Relaxed structures: CuV2O6

Biaxial strain was applied to CuV2O6 in the (010) plane. Positive strain is tensile. Indices refer to the conventional cell of the ordered crystal (P-1). The atoms and the rest of the lattice relaxed, so that the only stress is the imposed one.

CuV2O6 (P-1), spin-polarized, relaxed in PBEsol (Quantum ESPRESSO) (doubtful):
{"group": "P-1", "cell": {"a": 3.589, "b": 4.933, "c": 6.7, "alpha": 79.07, "beta": 86.22, "gamma": 74.43}, "sites": [["Cu", "1a", 0, 0, 0], ["O", "2i", 0.0869, 0.8517, 0.7576], ["O", "2i", 0.2672, 0.4882, 0.3943], ["O", "2i", 0.2822, 0.2751, 0.8862], ["V", "2i", 0.2157, 0.5365, 0.6831]]}

CuV2O6 (P-1), -1.5% biaxial strain in the (010) plane, spin-polarized, relaxed in PBEsol (Quantum ESPRESSO) (doubtful):
{"group": "P-1", "cell": {"a": 3.533, "b": 4.863, "c": 6.596, "alpha": 74.55, "beta": 86.32, "gamma": 73.03}, "sites": [["Cu", "1a", 0, 0, 0], ["O", "2i", 0.059, 0.8978, 0.7426], ["O", "2i", 0.2836, 0.2949, 0.8905], ["O", "2i", 0.2906, 0.4263, 0.4132], ["V", "2i", 0.1976, 0.575, 0.6741]]}

CuV2O6 (P-1), -0.75% biaxial strain in the (010) plane, spin-polarized, relaxed in PBEsol (Quantum ESPRESSO) (doubtful):
{"group": "P-1", "cell": {"a": 3.561, "b": 4.937, "c": 6.647, "alpha": 78.5, "beta": 86.28, "gamma": 74.68}, "sites": [["Cu", "1a", 0, 0, 0], ["O", "2i", 0.0878, 0.8587, 0.7545], ["O", "2i", 0.2688, 0.4822, 0.3953], ["O", "2i", 0.2829, 0.28, 0.8901], ["V", "2i", 0.214, 0.5419, 0.6838]]}

CuV2O6 (P-1), +0.75% biaxial strain in the (010) plane, spin-polarized, relaxed in PBEsol (Quantum ESPRESSO) (doubtful):
{"group": "P-1", "cell": {"a": 3.615, "b": 4.929, "c": 6.749, "alpha": 79.46, "beta": 86.26, "gamma": 74.23}, "sites": [["Cu", "1a", 0, 0, 0], ["O", "2i", 0.0862, 0.8457, 0.7605], ["O", "2i", 0.2664, 0.4914, 0.3941], ["O", "2i", 0.2821, 0.2704, 0.8823], ["V", "2i", 0.2174, 0.5324, 0.6823]]}

CuV2O6 (P-1), +1.5% biaxial strain in the (010) plane, spin-polarized, relaxed in PBEsol (Quantum ESPRESSO) (doubtful):
{"group": "P-1", "cell": {"a": 3.642, "b": 4.931, "c": 6.8, "alpha": 79.87, "beta": 86.25, "gamma": 74.1}, "sites": [["Cu", "1a", 0, 0, 0], ["O", "2i", 0.086, 0.8384, 0.764], ["O", "2i", 0.2656, 0.4944, 0.3941], ["O", "2i", 0.2819, 0.265, 0.8777], ["V", "2i", 0.219, 0.528, 0.6815]]}

CuV2O6 (P-1), +1.5% biaxial strain in the (010) plane, other dimensions held, spin-polarized, relaxed in PBEsol (Quantum ESPRESSO) (doubtful):
{"group": "P-1", "cell": {"a": 3.643, "b": 4.941, "c": 6.801, "alpha": 78.9, "beta": 86.22, "gamma": 74.21}, "sites": [["Cu", "1a", 0, 0, 0], ["O", "2i", 0.0858, 0.8409, 0.7636], ["O", "2i", 0.2687, 0.4855, 0.3958], ["O", "2i", 0.282, 0.2664, 0.8775], ["V", "2i", 0.2166, 0.5331, 0.6806]]}
